Relaxed structures: GeSi5N8

In GeSi5N8, every Ge atom was replaced by Zr, Sn or Hf. Each began in the structure of GeSi5N8, and the atoms and the lattice relaxed within its symmetry.

ZrSi5N8 (R-3m), relaxed in PBEsol (VASP):
{"group": "R-3m", "cell": {"a": 5.644, "c": 14.054}, "sites": [["N", "6c", 0, 0, 0.2422], ["N", "18h", 0.0016, 0.5008, 0.7606], ["Si", "6c", 0, 0, 0.3811], ["Si", "9d", 0, 0.5, 0.5], ["Zr", "3a", 0, 0, 0]]}

HfSi5N8 (R-3m), relaxed in PBEsol (VASP):
{"group": "R-3m", "cell": {"a": 5.635, "c": 13.995}, "sites": [["Hf", "3a", 0, 0, 0], ["N", "6c", 0, 0, 0.2424], ["N", "18h", 0.0027, 0.5014, 0.7599], ["Si", "6c", 0, 0, 0.3806], ["Si", "9d", 0, 0.5, 0.5]]}

HfSi5N8 (R-3m), held on the lattice of GeSi5N8, relaxed in PBEsol (VASP):
{"group": "R-3m", "cell": {"a": 5.528, "c": 13.606}, "sites": [["Hf", "3a", 0, 0, 0], ["N", "6c", 0, 0, 0.2438], ["N", "18h", 0.0013, 0.5006, 0.7603], ["Si", "6c", 0, 0, 0.3791], ["Si", "9d", 0, 0.5, 0.5]]}
